Relaxed structures: Mo2SSe3

Sheets with different numbers of (001) layers were taken from layered Mo2SSe3, stacked as in the bulk. Indices refer to the conventional cell of the ordered crystal (P2/m). On the hexagonal axes of the simpler crystal in which S and Se aren't told apart, (001) is of the type {0001}. Each sheet stands free in vacuum, and its atoms and in-plane lattice relaxed.

Mo2SSe3 (P2/m), relaxed in PBE+D3(BJ) (GPAW):
{"group": "P2/m", "cell": {"a": 5.612, "b": 3.243, "c": 12.577, "beta": 90.51}, "sites": [["Mo", "2m", 0.3356, 0, 0.7545], ["Mo", "2n", 0.1587, 0.5, 0.2457], ["S", "2n", 0.1738, 0.5, 0.8753], ["Se", "2m", 0.325, 0, 0.1114], ["Se", "2m", 0.3315, 0, 0.3789], ["Se", "2n", 0.1699, 0.5, 0.6186]]}

A sheet of Mo2SSe3 (P2/m), 1 layer, relaxed in PBE+D3(BJ) (GPAW):
6
Lattice="3.2474 0 0 0 5.6201 0 0 0 16.399" pbc="T T F"
Se 0 1.818 6.499
S 1.624 4.624 6.67
Mo 1.624 0.862 8.189
Mo 0 3.706 8.191
Se 0 1.817 9.867
Se 1.624 4.624 9.901

A sheet of Mo2SSe3 (P2/m), 2 layers, relaxed in PBE+D3(BJ) (GPAW):
12
Lattice="3.2448 0 0 0 5.6155 0 0 0 22.7867" pbc="T T F"
Se 0 1.816 6.49
S 1.622 4.621 6.661
Mo 1.622 0.862 8.18
Mo 0 3.703 8.182
Se 0 1.816 9.858
Se 1.622 4.619 9.891
Se 1.622 0.883 12.896
Se 0 3.686 12.929
Mo 0 1.8 14.605
Mo 1.622 4.64 14.606
S 1.622 0.882 16.126
Se 0 3.686 16.297

A sheet of Mo2SSe3 (P2/m), 3 layers, relaxed in PBE+D3(BJ) (GPAW):
18
Lattice="3.2443 0 0 0 5.6141 0 0 0 28.9929" pbc="T T F"
Se 0 1.816 6.483
S 1.622 4.62 6.654
Mo 1.622 0.862 8.173
Mo 0 3.702 8.175
Se 0 1.816 9.851
Se 1.622 4.618 9.884
Se 1.622 0.884 12.89
Se 0 3.683 12.92
Mo 0 1.799 14.599
Mo 1.622 4.638 14.596
S 1.622 0.877 16.118
Se 0 3.69 16.285
Se 0 1.698 19.11
S 1.622 4.51 19.278
Mo 1.622 0.749 20.8
Mo 0 3.588 20.798
Se 0 1.704 22.477
Se 1.622 4.504 22.508
